Relaxed structures: InGaS2

In a sheet of InGaS2, every S atom was replaced by O, Se or Te. Each began in the structure of InGaS2, and the atoms and the in-plane lattice relaxed within its symmetry.

A sheet of InGaO2, relaxed in PBE (VASP):
4
Lattice="3.2801 0 0 -1.6401 2.8407 0 0 0 17.1943" pbc="T T F"
O 0 1.894 6.462
In 0 0 7.37
Ga 0 0 10.054
O 0 1.894 10.705

A sheet of InGaSe2, held on the lattice of InGaS2, relaxed in PBE (VASP):
4
Lattice="3.7664 0 0 -1.8832 3.2618 0 0 0 17.9276" pbc="T T F"
Se 0 2.175 6.317
In 0 0 7.763
Ga 0 0 10.405
Se 0 2.175 11.608
